Relaxed structures: Hg2Zn2SeSTe2

A uniaxial stress strained Hg2Zn2SeSTe2 along [0001]. Positive strain is tensile. The atoms and the rest of the lattice relaxed, so that the only stress is the imposed one.

Hg2Zn2SeSTe2 (P3m1), relaxed in PBEsol (VASP):
{"group": "P3m1", "cell": {"a": 4.268, "c": 13.95}, "sites": [["Hg", "1c", "2/3", "1/3", 0.2388], ["Hg", "1c", "2/3", "1/3", 0.7493], ["S", "1b", "1/3", "2/3", 0.1795], ["Se", "1b", "1/3", "2/3", 0.6778], ["Te", "1c", "2/3", "1/3", 0.4392], ["Te", "1c", "2/3", "1/3", 0.9485], ["Zn", "1b", "1/3", "2/3", 0.0136], ["Zn", "1b", "1/3", "2/3", 0.5032]]}

Hg2Zn2SeSTe2 (P3m1), -3% uniaxial strain along [0001], relaxed in PBEsol (VASP):
{"group": "P3m1", "cell": {"a": 4.306, "c": 13.532}, "sites": [["Hg", "1c", "2/3", "1/3", 0.2363], ["Hg", "1c", "2/3", "1/3", 0.7469], ["S", "1b", "1/3", "2/3", 0.1819], ["Se", "1b", "1/3", "2/3", 0.6799], ["Te", "1c", "2/3", "1/3", 0.4412], ["Te", "1c", "2/3", "1/3", 0.9506], ["Zn", "1b", "1/3", "2/3", 0.012], ["Zn", "1b", "1/3", "2/3", 0.5013]]}

Hg2Zn2SeSTe2 (P3m1), -1.5% uniaxial strain along [0001], relaxed in PBEsol (VASP):
{"group": "P3m1", "cell": {"a": 4.286, "c": 13.741}, "sites": [["Hg", "1c", "2/3", "1/3", 0.2376], ["Hg", "1c", "2/3", "1/3", 0.7481], ["S", "1b", "1/3", "2/3", 0.1807], ["Se", "1b", "1/3", "2/3", 0.6788], ["Te", "1c", "2/3", "1/3", 0.4402], ["Te", "1c", "2/3", "1/3", 0.9495], ["Zn", "1b", "1/3", "2/3", 0.0128], ["Zn", "1b", "1/3", "2/3", 0.5023]]}

Hg2Zn2SeSTe2 (P3m1), +1.5% uniaxial strain along [0001], relaxed in PBEsol (VASP):
{"group": "P3m1", "cell": {"a": 4.25, "c": 14.159}, "sites": [["Hg", "1c", "2/3", "1/3", 0.2399], ["Hg", "1c", "2/3", "1/3", 0.7504], ["S", "1b", "1/3", "2/3", 0.1784], ["Se", "1b", "1/3", "2/3", 0.6769], ["Te", "1c", "2/3", "1/3", 0.4384], ["Te", "1c", "2/3", "1/3", 0.9476], ["Zn", "1b", "1/3", "2/3", 0.0144], ["Zn", "1b", "1/3", "2/3", 0.504]]}

Hg2Zn2SeSTe2 (P3m1), +3% uniaxial strain along [0001], relaxed in PBEsol (VASP):
{"group": "P3m1", "cell": {"a": 4.233, "c": 14.369}, "sites": [["Hg", "1c", "2/3", "1/3", 0.2408], ["Hg", "1c", "2/3", "1/3", 0.7514], ["S", "1b", "1/3", "2/3", 0.1774], ["Se", "1b", "1/3", "2/3", 0.6761], ["Te", "1c", "2/3", "1/3", 0.4376], ["Te", "1c", "2/3", "1/3", 0.9469], ["Zn", "1b", "1/3", "2/3", 0.015], ["Zn", "1b", "1/3", "2/3", 0.5048]]}

Hg2Zn2SeSTe2 (P3m1), +3% uniaxial strain along [0001], other dimensions held, relaxed in PBEsol (VASP):
{"group": "P3m1", "cell": {"a": 4.268, "c": 14.369}, "sites": [["Hg", "1c", "2/3", "1/3", 0.2403], ["Hg", "1c", "2/3", "1/3", 0.7507], ["S", "1b", "1/3", "2/3", 0.1777], ["Se", "1b", "1/3", "2/3", 0.6766], ["Te", "1c", "2/3", "1/3", 0.438], ["Te", "1c", "2/3", "1/3", 0.9472], ["Zn", "1b", "1/3", "2/3", 0.0148], ["Zn", "1b", "1/3", "2/3", 0.5046]]}
